TiVMoSi6 (P2)

TiVMoSi6 was modelled from TaVMoSi6 (P2; itself made from TaSi2 by substitution) by replacing Ta by Ti.

Method
VASP relaxed the cell in PBE, with PBE PAW potentials (Si, Ti_sv, V_sv, Mo_sv), a 500 eV cutoff, Gaussian smearing of 0.1 eV. A copy was also relaxed with the machine-learned potential PET-MAD-S 1.6.

Computing times, on virtual CPUs of a shared server
Method | k-points | One run
PBE (VASP) | 8×5×7 | 4.8 min on 1 CPU
PET-MAD-S 1.6 | n/a | under 1 s on 1 CPU
One run is the wall time to compute the 9-atom cell from scratch, at fixed geometry with those k-points, plus any analysis of its bands, orbitals and charges, which differs between methods.

The density of states is a broadened average over interpolated bands, and can be 20% or more from the value at the Fermi level itself.

Structure
The crystal is monoclinic (P2). Its primitive cell in POSCAR format:
TiVMoSi6
1.0
4.6497 0 -0.0132
0 6.4489 0
-2.3062 0 4.057
Si V Mo Ti
6 1 1 1
Direct
0.8389 0 0.6777
0.6706 0.6699 0.8391
0.162 0.3303 0.8461
0.1611 0 0.3223
0.3294 0.6699 0.1609
0.838 0.3303 0.1539
0.5 0.0014 0
0 0.665 0.5
0.5 0.3333 0.5

Stability
At 0 K, PET-MAD-S 1.6 finds no imaginary vibration in a supercell of 72 atoms.

Properties
Method | Formation energy (eV/atom) | Volume per atom (Å³) | Bulk modulus (GPa) | Density of states at E_F (states/eV per atom)
PBE | −0.506 | 13.49 | n/a | 0.40
PET-MAD-S 1.6 | −0.467 | 13.10 | 170 | n/a

It has no band gap in PBE, and the states at the Fermi level are mainly V d, Ti d and Mo d.